Relaxed structures: RhNiAl2

In RhNiAl2, every Ni atom was replaced by Cu or Pt. Each began in the structure of RhNiAl2, and the atoms and the lattice relaxed within its symmetry.

RhCuAl2 (P4/mmm), relaxed in PBE (VASP):
{"group": "P4/mmm", "cell": {"a": 2.994, "c": 6.008}, "sites": [["Al", "2g", 0, 0, 0.25], ["Cu", "1d", 0.5, 0.5, 0.5], ["Rh", "1c", 0.5, 0.5, 0]]}

RhPtAl2 (P4/mmm), relaxed in PBE (VASP):
{"group": "P4/mmm", "cell": {"a": 3.122, "c": 5.803}, "sites": [["Al", "2g", 0, 0, 0.2436], ["Pt", "1d", 0.5, 0.5, 0.5], ["Rh", "1c", 0.5, 0.5, 0]]}

RhPtAl2 (P4/mmm), held on the lattice of RhNiAl2, relaxed in PBE (VASP):
{"group": "P4/mmm", "cell": {"a": 2.961, "c": 5.87}, "sites": [["Al", "2g", 0, 0, 0.2426], ["Pt", "1d", 0.5, 0.5, 0.5], ["Rh", "1c", 0.5, 0.5, 0]]}
